Relaxed structures: Hf2N2O

In Hf2N2O, a fraction x of the Hf atoms was replaced by Zr. Every composition used one cell of 15 atoms with 6 of these sites, and the atoms and the lattice relaxed.

Zr2N2O (Cm), relaxed in PBEsol (VASP):
{"group": "Cm", "cell": {"a": 13.422, "b": 3.3, "c": 8.205, "beta": 99.77}, "sites": [["N", "2a", 0.1272, 0, 0.2777], ["N", "2a", 0.1734, 0, 0.9677], ["N", "2a", 0.1978, 0, 0.6296], ["N", "2a", 0.3296, 0.5, 0.0337], ["N", "2a", 0.3779, 0.5, 0.7089], ["N", "2a", 0.4652, 0, 0.3484], ["O", "2a", 0.0052, 0.5, 0.9885], ["O", "2a", 0.029, 0.5, 0.6556], ["O", "2a", 0.2863, 0.5, 0.3825], ["Zr", "2a", 0.0407, 0, 0.8058], ["Zr", "2a", 0.1345, 0.5, 0.4801], ["Zr", "2a", 0.1929, 0.5, 0.132], ["Zr", "2a", 0.3067, 0, 0.8676], ["Zr", "2a", 0.3638, 0, 0.5252], ["Zr", "2a", 0.4697, 0.5, 0.1967]]}
